Relaxed structures: WMoN2

The amount of Mn in WMoN2 was varied, by putting it in place of one Mo atom in cells of 36 and 16 atoms. In each cell the atoms and the lattice relaxed.

WMoN2 (P3m1), relaxed in PBEsol (our DFT code):
{"group": "P3m1", "cell": {"a": 2.904, "c": 6.312}, "sites": [["Mo", "1b", "1/3", "2/3", 0.3459], ["N", "1b", "1/3", "2/3", 0.0311], ["N", "1c", "2/3", "1/3", 0.5306], ["W", "1c", "2/3", "1/3", 0.8424]]}

WMoN2 (P3m1), relaxed in r2SCAN+rVV10+SOC (our DFT code):
{"group": "P3m1", "cell": {"a": 2.911, "c": 6.33}, "sites": [["Mo", "1b", "1/3", "2/3", 0.3457], ["N", "1b", "1/3", "2/3", 0.0307], ["N", "1c", "2/3", "1/3", 0.5316], ["W", "1c", "2/3", "1/3", 0.842]]}

Mn substituting for Mo in WMoN2 (P3m1), 11.1% Mn, spin-polarized, relaxed in PBEsol (our DFT code):
{"group": "R3m", "cell": {"a": 8.728, "c": 18.7}, "sites": [["Mn", "3a", 0, 0, 0.0032], ["Mo", "3a", 0, 0, 0.3362], ["Mo", "3a", 0, 0, 0.6691], ["Mo", "18c", 0.0049, 0.3358, 0.6734], ["N", "3a", 0, 0, 0.2306], ["N", "3a", 0, 0, 0.5643], ["N", "3a", 0, 0, 0.9012], ["N", "9b", 0.2017, 0.1008, 0.0621], ["N", "9b", 0.2178, 0.1089, 0.3983], ["N", "9b", 0.2217, 0.1109, 0.7314], ["N", "18c", 0.0007, 0.3336, 0.9008], ["W", "9b", 0.221, 0.4421, 0.17], ["W", "9b", 0.2213, 0.1106, 0.8369], ["W", "9b", 0.222, 0.444, 0.8348]]}

Mn substituting for Mo in WMoN2 (P3m1), 25% Mn, relaxed in PBEsol (our DFT code) (doubtful):
{"group": "P3m1", "cell": {"a": 6.061, "c": 5.723}, "sites": [["Mn", "1a", 0, 0, 0.2949], ["Mo", "3d", 0.0021, 0.5011, 0.3957], ["N", "1a", 0, 0, 0.9804], ["N", "1c", "2/3", "1/3", 0.5615], ["N", "3d", 0.0217, 0.5109, 0.0452], ["N", "3d", 0.1363, 0.2727, 0.4877], ["W", "1c", "2/3", "1/3", 0.8959], ["W", "3d", 0.1766, 0.3533, 0.8273]]}

Mn substituting for Mo in WMoN2 (P3m1), 25% Mn, relaxed in PBE (VASP) (doubtful):
{"group": "P3m1", "cell": {"a": 6.134, "c": 5.769}, "sites": [["Mn", "1a", 0, 0, 0.296], ["Mo", "3d", 0.0032, 0.5016, 0.3969], ["N", "1a", 0, 0, 0.9799], ["N", "1c", "2/3", "1/3", 0.5578], ["N", "3d", 0.0197, 0.5099, 0.0458], ["N", "3d", 0.1371, 0.2742, 0.4878], ["W", "1c", "2/3", "1/3", 0.892], ["W", "3d", 0.1773, 0.3545, 0.8277]]}

Mn substituting for Mo in WMoN2 (P3m1), 25% Mn, relaxed in r2SCAN+rVV10+SOC (our DFT code) (doubtful):
{"group": "P3m1", "cell": {"a": 6.082, "c": 5.741}, "sites": [["Mn", "1a", 0, 0, 0.2976], ["Mo", "3d", 0.0061, 0.5031, 0.3964], ["N", "1a", 0, 0, 0.9827], ["N", "1c", "2/3", "1/3", 0.5535], ["N", "3d", 0.0179, 0.5089, 0.046], ["N", "3d", 0.1366, 0.2732, 0.4897], ["W", "1c", "2/3", "1/3", 0.8852], ["W", "3d", 0.1772, 0.3544, 0.8283]]}
